Computed properties of Li4NI (P4/nmm)

This crystal was derived from H4NI (P4/nmm) by replacing H by Li.

VASP relaxed the cell in rev-vdW-DF2, with PBE PAW potentials (Li_sv, N, I), a 520 eV cutoff, Gaussian smearing of 0.02 eV. A copy was also relaxed with the hybrid HSE06+D3(BJ) (VASP).

Computing times, on virtual CPUs of a shared Intel Xeon server
Method | k-points | One run
rev-vdW-DF2 (VASP) | 3×3×4 | 2.5 min on 2 CPUs
r2SCAN+D3(BJ) (VASP) | 3×3×4 | 2.9 min on 1 CPU
M08-HX (VASP) | 2×2×2 | 2.7 min on 2 CPUs
HSE06+D3(BJ) (VASP) | 3×3×4 | 3.9 min on 16 CPUs
One run is the wall time to compute the 12-atom cell from scratch, at fixed geometry with those k-points, plus any analysis of its bands, orbitals and charges, which differs between methods. Semilocal runs correct the energies, forces and stresses of HSE06+D3(BJ) (VASP) for a coarse k-mesh, and a single run's time leaves them out.

The cell's proportions changed by 48% as it relaxed. A machine-learned potential finds that this structure, once disturbed, distorts and gains at least 262 meV per atom. Spin-orbit coupling is left out of the properties listed below, though the crystal holds I. The formation energy's elemental references include the I2 molecule. HSE06+D3(BJ) (VASP): In tests on layered crystals, this functional made a layer's own lattice about 1% too small, and put the layers about 3% too close. The HSE06+D3(BJ) k-mesh is coarse, which can put its gap about 0.05 eV off.

Band gap (eV): rev-vdW-DF2 gives 0.36, HSE06+D3(BJ) gives 1.02
Formation energy (eV/atom): rev-vdW-DF2 gives −0.549, HSE06+D3(BJ) gives −0.543
Volume per atom (Å³): rev-vdW-DF2 gives 21.51, HSE06+D3(BJ) gives 18.35
Harmonic-mean electron mass (m_e): rev-vdW-DF2 gives 0.265, HSE06+D3(BJ) gives 0.428

In rev-vdW-DF2 the gap is indirect; the valence edge is mainly N p. M08-HX typically makes a semiconductor's gap 2.1 eV too wide. The hybrid M08-HX in the program VASP disagrees on the band gap, giving 3.27 eV. SCAN+rVV10 in the program VASP has no result, as its relaxation didn't settle in 14 steps.

At 0 K, rev-vdW-DF2 finds it unstable, with imaginary vibration at the zone centre (down to 208i cm⁻¹).

The crystal is tetragonal (P4/nmm). Its primitive cell in fractional coordinates:
a, b, c = 8.105, 8.105, 3.93 Å; α, β, γ = 90°, 90°, 90°
Li 0.5 0.3128 0.2545
Li 0 0.1872 0.7455
Li 0.1872 0 0.2545
Li 0.3128 0.5 0.7455
Li 0.5 0.6872 0.2545
Li 0 0.8128 0.7455
Li 0.8128 0 0.2545
Li 0.6872 0.5 0.7455
N 0 0 0
N 0.5 0.5 0
I 0.5 0 0.5475
I 0 0.5 0.4525